Tetragonal LaGdGe2Sn2 from first principles

This crystal was built from LaGeSi (I-4m2; itself made from SmSi2 by substitution) by replacing Si by Sn, then making a 1 + 1 superlattice of La and Gd (001) planes.

Structure relaxed by PBE in our DFT code. Also run on that structure: LDA+U (VASP; U = 6 eV on Gd f). Relaxed separately: the machine-learned potential MACE-MPA-0.

Computing times, on virtual CPUs of a shared Intel Xeon (Granite Rapids) server
Method | k-points | One run
PBE (our DFT code) | 9×9×9 | 77 s on 8 CPUs
MACE-MPA-0 | n/a | under 1 s on 1 CPU
One run is the wall time to compute the 6-atom cell from scratch, at fixed geometry with those k-points, plus any analysis of its bands, orbitals and charges, which differs between methods.

A machine-learned potential finds that this structure, once disturbed, distorts and gains at least 16 meV per atom. The density of states is a broadened average over interpolated bands, and can be 20% or more from the value at the Fermi level itself. The orbitals' densities at the program's own Fermi level add up to more than the PBE density of states. Two such values in three are over 10% too low, and some by half. PBE: Without U the 4f levels lie too near the Fermi level. LDA+U: An open 4f shell can settle in one of several states. Bulk LaGdGe2Sn2 (1 + 1 superlattice) was computed with parallel spins. At its relaxed geometry under PBE, the lower of two antiparallel starts ends within 15 meV per magnetic atom, so the true order is left open.

Property | PBE | LDA+U | MACE-MPA-0
Formation energy (eV/atom) | −0.528 | n/a | −0.506
Spin moment per atom (μB) | 1.17 | 1.20 | n/a
Volume per atom (Å³) | 26.91 | n/a | 26.53
Density of states within 0.4 eV of E_F (states/eV per atom) | 0.88 | 0.46 | n/a

It has no band gap in PBE.

At 0 K, MACE-MPA-0 finds almost no stiffness against one strain.

The crystal is tetragonal, I-4m2 (No. 119), with a = 4.241 Å, c = 17.956 Å. Its sites are Sn 4e (0, 0, 0.0828); Ge 4f (1/2, 0, 0.1780); Gd 2b (0, 0, 1/2); La 2c (0, 1/2, 1/4).